Relaxed structures: Cu2ZnSiS4

In Cu2ZnSiS4, one Zn atom in 4 was replaced by Ga, Cd or In. All runs used one cell of 32 atoms, in which the atoms and the lattice relaxed.

Cu2ZnSiS4 (Pmn21), relaxed in r2SCAN+D3(BJ):
{"group": "Pmn2_1", "cell": {"a": 7.269, "b": 6.371, "c": 6.086}, "sites": [["Cu", "4b", 0.2479, 0.1719, 0.9969], ["S", "2a", 0, 0.3547, 0.1237], ["S", "2a", 0, 0.6804, 0.6562], ["S", "4b", 0.2376, 0.8346, 0.1263], ["Si", "2a", 0, 0.6704, 0.0075], ["Zn", "2a", 0, 0.3478, 0.5063]]}

Ga substituting for Zn in Cu2ZnSiS4 (Pmn21), 1 in 4, spin-polarized, relaxed in HSE06:
32
Lattice="0 -6.4668 -6.1725 0 6.4147 -6.1184 7.5005 0.026 6.1454" pbc="T T T"
Zn 0 -2.336 -9.208
Cu 1.88 1.096 -9.22
S 1.911 -1.147 -8.479
S 0 2.049 -8.25
Cu 1.853 -1.159 -6.158
Si 0 -4.377 -6.149
Cu 5.621 -1.152 -6.129
Si 0 2.092 -6.102
Zn 3.757 2.217 -6.087
S 1.755 -5.378 -5.411
S 0 -2.364 -5.443
S 1.755 1.061 -5.402
S 5.745 1.062 -5.384
S 0 4.11 -5.406
S 3.745 -2.09 -5.163
Cu 1.912 1.111 -3.101
Cu 5.621 1.122 -3.075
Ga 0 -2.091 -2.993
Si 3.829 -2.133 -3.019
Si 3.672 4.308 -2.991
S 3.754 -4.151 -2.329
S 5.59 -1.121 -2.333
S 2.169 -1.05 -2.264
S 3.747 2.289 -2.302
S 5.331 5.391 -2.237
S 0 1.978 -2.121
Cu 1.88 -1.126 0.017
Cu 5.648 -1.133 -0.012
Zn 3.744 2.243 0.059
S 5.746 1.087 0.743
S 3.755 -2.064 0.983
Cu 5.588 1.137 3.044

Ga substituting for Zn in Cu2ZnSiS4 (Pmn21), 1 in 4, spin-polarized, relaxed in PBEsol:
32
Lattice="0 -6.3359 -6.0922 0 6.2956 -6.0499 7.4099 0.0201 6.0711" pbc="T T T"
Zn 0 -2.257 -9.1
Cu 1.859 1.085 -9.115
S 1.878 -1.081 -8.348
S 0 1.954 -8.177
Si 0 -4.279 -6.075
Cu 1.835 -1.133 -6.087
Cu 5.555 -1.122 -6.055
Si 0 2.042 -6.023
Zn 3.71 2.165 -6.022
S 0 -2.252 -5.382
S 1.756 -5.291 -5.316
S 1.763 1.014 -5.306
S 5.654 1.025 -5.295
S 0 4.083 -5.348
S 3.698 -2.024 -5.14
Cu 1.887 1.1 -3.063
Si 3.773 -2.085 -2.983
Cu 5.551 1.105 -3.044
Si 3.637 4.23 -2.962
Ga 0 -2.067 -2.946
S 3.702 -4.12 -2.304
S 5.532 -1.061 -2.277
S 3.708 2.196 -2.283
S 2.101 -0.998 -2.213
S 5.309 5.317 -2.192
S 0 1.932 -2.14
Cu 1.855 -1.102 0.017
Cu 5.575 -1.112 -0.016
Zn 3.7 2.185 0.049
S 5.647 1.034 0.765
S 3.712 -2.004 0.931
Cu 5.523 1.12 3.008

Ga substituting for Zn in Cu2ZnSiS4 (Pmn21), 1 in 4, spin-polarized, relaxed in r2SCAN:
32
Lattice="0 -6.3963 -6.1402 0 6.3415 -6.0829 7.4562 0.0274 6.1116" pbc="T T T"
Zn 0 -2.302 -9.164
Cu 1.863 1.08 -9.171
S 1.89 -1.121 -8.416
S 0 2.012 -8.222
Si 0 -4.33 -6.122
Cu 1.844 -1.147 -6.129
Cu 5.583 -1.136 -6.095
Si 0 2.065 -6.069
Zn 3.734 2.179 -6.057
S 1.756 -5.332 -5.365
S 0 -2.31 -5.425
S 1.757 1.032 -5.355
S 0 4.093 -5.378
S 5.7 1.037 -5.336
S 3.72 -2.06 -5.153
Cu 1.902 1.096 -3.087
Cu 5.594 1.108 -3.059
Ga 0 -2.055 -2.985
Si 3.804 -2.109 -3.002
Si 3.652 4.26 -2.974
S 3.728 -4.136 -2.32
S 5.566 -1.094 -2.305
S 3.728 2.233 -2.291
S 2.149 -1.023 -2.231
S 5.307 5.346 -2.202
S 0 1.944 -2.132
Cu 1.873 -1.109 0.017
Cu 5.612 -1.119 -0.017
Zn 3.723 2.206 0.055
S 5.699 1.059 0.757
S 3.736 -2.033 0.959
Cu 5.554 1.123 3.024

Ga substituting for Zn in Cu2ZnSiS4 (Pmn21), 1 in 4, spin-polarized, relaxed in r2SCAN+D3(BJ):
32
Lattice="0 -6.3562 -6.1116 0 6.2965 -6.0491 7.417 0.0298 6.0803" pbc="T T T"
Zn 0 -2.291 -9.119
Cu 1.851 1.072 -9.122
S 1.875 -1.115 -8.372
S 0 2.008 -8.187
Si 0 -4.305 -6.091
Cu 1.833 -1.144 -6.099
Cu 5.555 -1.132 -6.064
Si 0 2.052 -6.04
Zn 3.714 2.157 -6.025
S 0 -2.293 -5.389
S 1.75 -5.301 -5.336
S 1.75 1.02 -5.328
S 5.667 1.025 -5.305
S 0 4.071 -5.347
S 3.7 -2.048 -5.13
Cu 1.891 1.087 -3.075
Si 3.787 -2.098 -2.988
Ga 0 -2.025 -2.971
Cu 5.566 1.101 -3.042
Si 3.63 4.228 -2.957
S 3.709 -4.118 -2.308
S 5.542 -1.085 -2.291
S 3.708 2.208 -2.277
S 2.137 -1.017 -2.217
S 5.28 5.31 -2.186
S 0 1.925 -2.123
Cu 1.862 -1.102 0.017
Cu 5.584 -1.114 -0.019
Zn 3.703 2.187 0.056
S 5.667 1.049 0.752
S 3.717 -2.018 0.95
Cu 5.526 1.117 3.005

Cd substituting for Zn in Cu2ZnSiS4 (Pmn21), 1 in 4, relaxed in HSE06:
32
Lattice="0 -6.4914 -6.1825 0 6.4895 -6.1805 7.4241 0.0009 6.1815" pbc="T T T"
Cu 1.887 1.111 -9.295
Zn 0 -2.307 -9.25
S 1.93 -1.112 -8.534
S 0 1.949 -8.24
Si 0 -4.359 -6.179
Cu 1.874 -1.106 -6.22
Cu 5.569 -1.121 -6.147
Si 0 2.099 -6.118
Zn 3.712 2.267 -6.13
S 0 -2.325 -5.569
S 1.738 -5.384 -5.424
S 1.757 1.084 -5.403
S 5.686 1.107 -5.423
S 0 4.132 -5.44
S 3.702 -2.091 -5.178
Cd 0 -2.234 -3.051
Cu 5.537 1.112 -3.113
Cu 1.911 1.151 -3.107
Si 3.741 -2.129 -3.032
Si 3.683 4.361 -3.031
S 5.494 -1.111 -2.353
S 3.692 -4.14 -2.315
S 2.087 -1.02 -2.269
S 3.732 2.35 -2.314
S 5.337 5.47 -2.268
S 0 2.035 -2.138
Cu 1.855 -1.12 0.034
Cu 5.55 -1.105 -0.038
Zn 3.712 2.268 0.052
S 5.667 1.085 0.779
S 3.722 -2.09 1.004
Cu 5.513 1.152 3.074

Cd substituting for Zn in Cu2ZnSiS4 (Pmn21), 1 in 4, relaxed in PBEsol:
32
Lattice="0 -6.3658 -6.105 0 6.363 -6.1021 7.3392 0.0014 6.1035" pbc="T T T"
Cu 1.867 1.091 -9.179
Zn 0 -2.245 -9.139
S 1.892 -1.061 -8.402
S 0 1.878 -8.17
Si 0 -4.276 -6.1
Cu 1.856 -1.087 -6.144
Cu 5.506 -1.099 -6.07
Zn 3.67 2.21 -6.058
Si 0 2.06 -6.039
S 0 -2.224 -5.509
S 0 4.11 -5.374
S 1.741 -5.307 -5.327
S 1.76 1.034 -5.311
S 5.598 1.057 -5.326
S 3.659 -2.031 -5.153
Cu 1.882 1.131 -3.071
Cu 5.472 1.092 -3.076
Cd 0 -2.189 -3.018
Si 3.694 -2.089 -2.995
Si 3.645 4.275 -2.994
S 3.65 -4.116 -2.291
S 5.447 -1.06 -2.298
S 3.689 2.248 -2.29
S 2.043 -0.971 -2.21
S 5.296 5.394 -2.209
S 0 1.981 -2.149
Cu 1.833 -1.098 0.034
Cu 5.484 -1.085 -0.041
Zn 3.669 2.211 0.045
S 5.579 1.035 0.792
S 3.68 -2.029 0.951
Cu 5.457 1.132 3.032

Cd substituting for Zn in Cu2ZnSiS4 (Pmn21), 1 in 4, relaxed in r2SCAN:
32
Lattice="0 -6.4227 -6.1484 0 6.4196 -6.1453 7.384 0.0015 6.1468" pbc="T T T"
Zn 0 -2.273 -9.205
Cu 1.877 1.097 -9.245
S 1.909 -1.087 -8.472
S 0 1.908 -8.209
Cu 1.868 -1.094 -6.189
Si 0 -4.315 -6.146
Cu 5.538 -1.107 -6.113
Si 0 2.075 -6.085
Zn 3.692 2.232 -6.099
S 0 -2.271 -5.55
S 1.74 -5.341 -5.376
S 1.76 1.056 -5.357
S 5.644 1.081 -5.374
S 0 4.119 -5.413
S 3.681 -2.06 -5.168
Cu 1.898 1.139 -3.095
Cu 5.507 1.099 -3.098
Cd 0 -2.198 -3.038
Si 3.721 -2.107 -3.016
Si 3.663 4.314 -3.014
S 3.672 -4.127 -2.305
S 5.475 -1.086 -2.325
S 3.712 2.294 -2.304
S 2.074 -0.99 -2.234
S 5.31 5.431 -2.233
S 0 2.003 -2.146
Cu 1.846 -1.105 0.034
Cu 5.516 -1.092 -0.042
Zn 3.692 2.233 0.047
S 5.624 1.058 0.79
S 3.703 -2.058 0.979
Cu 5.486 1.141 3.052

Cd substituting for Zn in Cu2ZnSiS4 (Pmn21), 1 in 4, relaxed in r2SCAN+D3(BJ):
32
Lattice="0 -6.3829 -6.1188 0 6.3786 -6.1143 7.3402 0.0022 6.1166" pbc="T T T"
Zn 0 -2.259 -9.161
Cu 1.867 1.09 -9.201
S 1.894 -1.078 -8.429
S 0 1.894 -8.171
Cu 1.858 -1.087 -6.161
Si 0 -4.289 -6.116
Cu 5.507 -1.101 -6.083
Si 0 2.061 -6.054
Zn 3.67 2.214 -6.069
S 0 -2.251 -5.523
S 0 4.097 -5.384
S 1.733 -5.311 -5.347
S 1.753 1.045 -5.329
S 5.608 1.07 -5.345
S 3.659 -2.047 -5.144
Cu 1.888 1.133 -3.081
Cu 5.473 1.093 -3.085
Cd 0 -2.182 -3.025
Si 3.698 -2.094 -3.001
Si 3.642 4.287 -2.999
S 3.649 -4.106 -2.291
S 5.446 -1.076 -2.313
S 3.691 2.275 -2.289
S 2.059 -0.98 -2.22
S 5.281 5.401 -2.218
S 0 1.988 -2.138
Cu 1.833 -1.099 0.034
Cu 5.482 -1.085 -0.045
Zn 3.67 2.216 0.048
S 5.587 1.048 0.788
S 3.681 -2.045 0.972
Cu 5.453 1.135 3.035

In substituting for Zn in Cu2ZnSiS4 (Pmn21), 1 in 4, spin-polarized, relaxed in HSE06:
32
Lattice="0 -6.4822 -6.2049 0 6.4322 -6.153 7.5434 0.025 6.179" pbc="T T T"
Zn 0 -2.377 -9.273
Cu 1.895 1.092 -9.277
S 1.899 -1.166 -8.552
S 0 1.95 -8.256
Si 0 -4.398 -6.221
Cu 1.893 -1.149 -6.221
Cu 5.646 -1.159 -6.108
Si 0 2.058 -6.127
Zn 3.78 2.221 -6.117
S 0 -2.364 -5.63
S 0 4.093 -5.451
S 1.755 -5.38 -5.441
S 1.774 1.053 -5.418
S 5.788 1.077 -5.415
S 3.752 -2.104 -5.173
Cu 1.953 1.14 -3.125
Cu 5.648 1.117 -3.098
Si 3.866 -2.13 -3.026
In 0 -2.025 -3.018
Si 3.677 4.327 -3
S 5.644 -1.141 -2.374
S 3.756 -4.147 -2.332
S 3.787 2.31 -2.306
S 2.303 -0.971 -2.201
S 0 1.938 -2.162
S 5.241 5.486 -2.175
Cu 5.65 -1.124 -0.042
Cu 1.898 -1.134 0.071
Zn 3.763 2.246 0.061
S 5.769 1.078 0.761
S 3.792 -2.079 1.006
Cu 5.591 1.165 3.054

In substituting for Zn in Cu2ZnSiS4 (Pmn21), 1 in 4, spin-polarized, relaxed in PBEsol:
32
Lattice="0 -6.3569 -6.127 0 6.3158 -6.084 7.4464 0.0206 6.1055" pbc="T T T"
Zn 0 -2.302 -9.166
Cu 1.878 1.075 -9.17
S 1.87 -1.103 -8.424
S 0 1.849 -8.181
Cu 1.879 -1.122 -6.152
Si 0 -4.308 -6.149
Zn 3.73 2.169 -6.054
Cu 5.578 -1.128 -6.032
Si 0 2.011 -6.048
S 0 -2.255 -5.59
S 0 4.071 -5.392
S 1.756 -5.297 -5.344
S 1.782 1.006 -5.325
S 5.69 1.039 -5.322
S 3.703 -2.042 -5.152
Cu 1.923 1.128 -3.089
Cu 5.568 1.096 -3.065
Si 3.802 -2.086 -2.992
In 0 -2.011 -2.986
Si 3.644 4.25 -2.97
S 3.7 -4.118 -2.309
S 5.576 -1.083 -2.319
S 3.746 2.218 -2.287
S 0 1.894 -2.179
S 2.243 -0.915 -2.142
S 5.204 5.421 -2.12
Cu 5.568 -1.102 -0.046
Cu 1.868 -1.107 0.074
Zn 3.716 2.19 0.052
S 5.664 1.026 0.78
S 3.744 -2.021 0.954
Cu 5.523 1.148 3.017

In substituting for Zn in Cu2ZnSiS4 (Pmn21), 1 in 4, spin-polarized, relaxed in r2SCAN:
32
Lattice="0 -6.4171 -6.1764 0 6.3609 -6.1179 7.4964 0.0281 6.1471" pbc="T T T"
Zn 0 -2.346 -9.234
Cu 1.882 1.075 -9.229
S 1.881 -1.142 -8.495
S 0 1.91 -8.228
Si 0 -4.359 -6.197
Cu 1.885 -1.139 -6.196
Cu 5.609 -1.145 -6.073
Si 0 2.03 -6.095
Zn 3.756 2.182 -6.088
S 0 -2.316 -5.628
S 1.756 -5.339 -5.395
S 1.777 1.021 -5.374
S 5.74 1.05 -5.366
S 0 4.077 -5.424
S 3.725 -2.077 -5.164
Cu 1.94 1.124 -3.113
Cu 5.615 1.103 -3.082
Si 3.838 -2.109 -3.011
In 0 -1.985 -3.019
Si 3.658 4.28 -2.982
S 3.729 -4.134 -2.324
S 5.616 -1.114 -2.348
S 3.767 2.255 -2.295
S 2.287 -0.943 -2.162
S 0 1.905 -2.173
S 5.21 5.446 -2.133
Cu 5.611 -1.111 -0.049
Cu 1.887 -1.117 0.074
Zn 3.74 2.21 0.059
S 5.72 1.05 0.774
S 3.772 -2.049 0.983
Cu 5.557 1.152 3.034

In substituting for Zn in Cu2ZnSiS4 (Pmn21), 1 in 4, spin-polarized, relaxed in r2SCAN+D3(BJ):
32
Lattice="0 -6.3775 -6.1514 0 6.3096 -6.0804 7.4563 0.0339 6.1159" pbc="T T T"
Zn 0 -2.342 -9.189
Cu 1.868 1.063 -9.179
S 1.864 -1.14 -8.453
S 0 1.917 -8.196
Si 0 -4.34 -6.169
Cu 1.875 -1.139 -6.169
Si 0 2.014 -6.068
Zn 3.737 2.155 -6.054
Cu 5.58 -1.147 -6.039
S 0 -2.305 -5.599
S 1.75 -5.312 -5.368
S 0 4.048 -5.388
S 1.769 1.005 -5.349
S 5.706 1.032 -5.333
S 3.702 -2.069 -5.141
Cu 1.929 1.112 -3.102
Cu 5.588 1.097 -3.063
Si 3.821 -2.1 -2.997
In 0 -1.933 -3.016
Si 3.636 4.243 -2.961
S 3.711 -4.117 -2.314
S 5.592 -1.106 -2.337
S 3.746 2.227 -2.278
S 0 1.879 -2.162
S 2.278 -0.939 -2.144
S 5.178 5.405 -2.108
Cu 5.581 -1.105 -0.053
Cu 1.876 -1.113 0.077
Zn 3.719 2.189 0.062
S 5.688 1.039 0.767
S 3.755 -2.035 0.975
Cu 5.528 1.146 3.013
